Orthorhombic AuAsS from first principles

AuAsS was built from CuAsS (Pna21) by replacing Cu by Au.

We optimised the atoms and lattice with plane-wave PBE in VASP, keeping the symmetry. For comparison we relaxed it with the machine-learned potential MACE-MPA-0.

Computing times, on virtual CPUs of a shared server
Method | k-points | One run
PBE (VASP) | 3×5×8 | not given
r2SCAN (GPAW) | 3×5×8 | 9.8 min on 8 CPUs
HSE06+D3(BJ) (VASP) | 2×3×4 | not given
MACE-MPA-0 | n/a | under 1 s on 1 CPU
One run is the wall time to compute the 12-atom cell from scratch, at fixed geometry with those k-points, plus any analysis of its bands, orbitals and charges, which differs between methods.

The density of states is a broadened average over interpolated bands, and can be 20% or more from the value at the Fermi level itself. The formation energy's elemental references include the S8 molecule.

Property | PBE | MACE-MPA-0
Formation energy (eV/atom) | 0.035 | 0.018
Volume per atom (Å³) | 23.71 | 24.28
Bulk modulus (GPa) | n/a | 39
Density of states within 0.4 eV of E_F (states/eV per atom) | 0.19 | n/a

It has no band gap in PBE, and the states at the Fermi level are mainly Au d, S p and As p. Local-orbital WC in the program SIESTA has no result, as its relaxation didn't settle in 14 steps.

At 0 K, MACE-MPA-0 finds no imaginary vibration in a supercell of 48 atoms. In PBE it is unstable against its elements.

Orthorhombic, Pnma (No. 62), with a = 11.950 Å, b = 4.105 Å, c = 5.801 Å
S 4c (0.1625, 1/4, 0.196)
Au 4c (0.3432, 1/4, 0.447)
As 4c (0.4897, 1/4, 0.137)